Relaxed structures: CO2

In CO2, one C atom in 18 was replaced by B or Al. All runs used one cell of 54 atoms, in which the atoms and the lattice relaxed.

B substituting for C in CO2 (P3121), 1 in 18, spin-polarized, relaxed in r2SCAN:
54
Lattice="6.0575 3.4745 0.0003 6.0773 -3.5087 0.0006 -0.0007 0.0004 -9.1767" pbc="T T T"
O 2.685 -0.397 -8.722
O 10.774 -0.395 -8.734
O 6.728 -0.34 -8.645
O 7.135 -2.565 -8.072
O 5.037 1.003 -8.082
O 9.098 0.955 -8.093
C 5.929 0.01 -7.654
C 9.972 -0.034 -7.654
C 1.866 -0.011 -7.623
O 5.05 -1.015 -7.206
O 9.113 -1.044 -7.22
O 7.084 2.43 -7.199
O 10.75 0.343 -6.559
O 2.678 0.353 -6.539
O 6.659 0.366 -6.497
C 5.124 -1.875 -6.129
C 3.102 1.61 -6.116
C 7.14 1.595 -6.098
O 6.426 -2.132 -5.672
O 8.442 1.342 -5.666
O 4.4 1.369 -5.669
O 4.406 -1.381 -5.034
O 8.448 -1.381 -5.047
O 6.426 2.125 -5.022
C 3.109 -1.632 -4.588
C 7.155 -1.641 -4.588
C 5.13 1.869 -4.588
O 10.781 -0.389 -4.153
O 2.678 -0.384 -4.142
O 6.734 -0.392 -4.128
O 7.094 -2.518 -3.503
O 5.062 0.987 -3.507
O 9.095 0.965 -3.51
C 5.92 -0.017 -3.06
C 9.965 -0.037 -3.077
C 1.891 -0.008 -3.047
O 9.142 -1.067 -2.678
O 5.043 -1.013 -2.637
O 7.076 2.464 -2.616
O 10.716 0.333 -1.977
O 2.672 0.357 -1.97
O 6.693 0.353 -1.956
C 5.134 -1.898 -1.553
C 3.12 1.631 -1.522
C 7.138 1.602 -1.521
O 6.365 -2.12 -1.104
O 8.432 1.34 -1.082
O 4.427 1.355 -1.094
O 4.39 -1.382 -0.454
O 8.496 -1.36 -0.53
O 6.425 2.116 -0.441
C 3.107 -1.637 0
B 7.17 -1.617 0.001
C 5.126 1.861 0

B substituting for C in CO2 (P3121), 1 in 18, spin-polarized, relaxed in PBEsol:
54
Lattice="6.0644 3.4762 0.0006 6.0861 -3.5138 0.0011 -0.0012 0.0007 -9.1828" pbc="T T T"
O 2.689 -0.398 -8.728
O 10.788 -0.398 -8.741
O 6.739 -0.338 -8.651
O 7.146 -2.568 -8.074
O 5.042 1.004 -8.085
O 9.109 0.953 -8.097
C 5.937 0.009 -7.661
C 9.983 -0.038 -7.66
C 1.866 -0.009 -7.63
O 5.057 -1.018 -7.213
O 9.125 -1.049 -7.225
O 7.092 2.43 -7.204
O 10.762 0.341 -6.562
O 2.684 0.35 -6.541
O 6.663 0.365 -6.497
C 5.132 -1.879 -6.133
C 3.106 1.608 -6.121
C 7.148 1.595 -6.102
O 6.433 -2.137 -5.675
O 8.452 1.34 -5.67
O 4.405 1.37 -5.673
O 8.458 -1.385 -5.05
O 4.411 -1.383 -5.037
O 6.434 2.127 -5.024
C 3.113 -1.634 -4.591
C 7.165 -1.644 -4.59
C 5.137 1.87 -4.591
O 10.796 -0.391 -4.157
O 2.682 -0.385 -4.145
O 6.743 -0.394 -4.13
O 7.104 -2.524 -3.505
O 5.069 0.987 -3.509
O 9.106 0.962 -3.511
C 5.925 -0.019 -3.061
C 9.979 -0.039 -3.078
C 1.892 -0.009 -3.048
O 9.156 -1.074 -2.683
O 5.047 -1.014 -2.64
O 7.085 2.464 -2.618
O 10.729 0.33 -1.977
O 2.675 0.357 -1.969
O 6.7 0.351 -1.955
C 5.144 -1.901 -1.552
C 3.124 1.633 -1.52
C 7.146 1.599 -1.521
O 6.374 -2.122 -1.106
O 8.442 1.338 -1.083
O 4.433 1.355 -1.097
O 4.396 -1.383 -0.454
O 8.508 -1.36 -0.529
O 6.432 2.116 -0.44
C 3.112 -1.638 0.001
B 7.179 -1.621 0.001
C 5.132 1.861 0.001

Al substituting for C in CO2 (P3121), 1 in 18, spin-polarized, relaxed in r2SCAN:
54
Lattice="6.1374 3.4349 -0.0013 6.2313 -3.5977 -0.0027 0.0032 -0.0019 -9.2588" pbc="T T T"
O 2.771 -0.468 -8.757
O 11.014 -0.505 -8.827
O 6.88 -0.184 -8.543
O 9.299 0.828 -8.187
O 5.073 0.999 -8.129
O 7.368 -2.777 -8.012
C 10.186 -0.154 -7.75
C 1.923 -0.094 -7.572
C 5.998 0.06 -7.644
O 9.329 -1.188 -7.316
O 5.171 -1.095 -7.291
O 7.269 2.258 -7.233
O 10.933 0.237 -6.633
O 2.768 0.283 -6.535
O 6.593 0.35 -6.399
C 5.202 -1.928 -6.197
C 3.143 1.587 -6.152
C 7.227 1.521 -6.087
O 6.519 -2.202 -5.694
O 8.533 1.222 -5.674
O 4.441 1.379 -5.683
O 8.581 -1.452 -5.159
O 4.457 -1.438 -5.117
O 6.526 2.154 -5.07
C 3.164 -1.718 -4.631
C 7.301 -1.749 -4.632
C 5.233 1.865 -4.631
O 11.069 -0.468 -4.194
O 2.761 -0.459 -4.144
O 6.918 -0.492 -4.105
O 7.3 -2.652 -3.57
O 9.258 0.803 -3.59
O 5.208 0.936 -3.579
C 10.17 -0.178 -3.177
C 1.964 -0.059 -3.064
C 6.037 -0.084 -3.109
O 9.473 -1.312 -2.865
O 5.096 -1.061 -2.727
O 7.205 2.389 -2.631
O 10.787 0.227 -2.031
O 2.701 0.331 -1.97
O 6.773 0.288 -1.948
C 5.192 -1.981 -1.689
C 3.287 1.625 -1.617
C 7.24 1.547 -1.514
O 6.377 -2.205 -1.252
O 4.564 1.294 -1.133
O 8.533 1.27 -1.077
O 8.867 -1.33 -0.721
O 4.444 -1.434 -0.505
O 6.522 2.088 -0.438
C 3.18 -1.687 -0.001
Al 7.369 -1.627 -0.003
C 5.212 1.832 -0.001

Al substituting for C in CO2 (P3121), 1 in 18, spin-polarized, relaxed in PBEsol:
54
Lattice="6.1458 3.4303 -0.0007 6.2479 -3.6072 -0.0015 0.0019 -0.0011 -9.256" pbc="T T T"
O 11.039 -0.518 -8.822
O 2.785 -0.468 -8.745
O 6.904 -0.183 -8.534
O 9.32 0.815 -8.186
O 5.081 0.991 -8.126
O 7.384 -2.791 -8.001
C 10.204 -0.166 -7.75
C 1.941 -0.102 -7.59
C 6.007 0.052 -7.641
O 9.352 -1.206 -7.32
O 5.187 -1.107 -7.295
O 7.292 2.236 -7.242
O 10.948 0.225 -6.625
O 2.776 0.279 -6.529
O 6.59 0.346 -6.386
C 5.214 -1.938 -6.195
C 3.145 1.581 -6.154
C 7.236 1.518 -6.086
O 6.526 -2.21 -5.687
O 8.542 1.209 -5.667
O 4.446 1.382 -5.677
O 8.595 -1.458 -5.163
O 4.462 -1.439 -5.119
O 6.536 2.163 -5.075
C 7.317 -1.758 -4.629
C 3.173 -1.721 -4.629
C 5.244 1.866 -4.629
O 11.103 -0.474 -4.184
O 2.773 -0.464 -4.139
O 6.938 -0.501 -4.096
O 7.321 -2.669 -3.572
O 9.274 0.787 -3.592
O 5.224 0.933 -3.58
C 10.194 -0.191 -3.173
C 1.965 -0.062 -3.062
C 6.046 -0.094 -3.103
O 9.502 -1.336 -2.873
O 5.103 -1.064 -2.728
O 7.218 2.378 -2.634
O 10.788 0.218 -2.017
O 2.698 0.33 -1.962
O 6.778 0.28 -1.939
C 5.191 -1.979 -1.668
C 3.292 1.62 -1.617
C 7.252 1.539 -1.509
O 6.389 -2.216 -1.258
O 4.568 1.288 -1.131
O 8.544 1.263 -1.073
O 8.887 -1.328 -0.725
O 4.452 -1.43 -0.513
O 6.53 2.085 -0.437
C 3.192 -1.686 -0.001
Al 7.383 -1.641 -0.001
C 5.221 1.828 -0.001
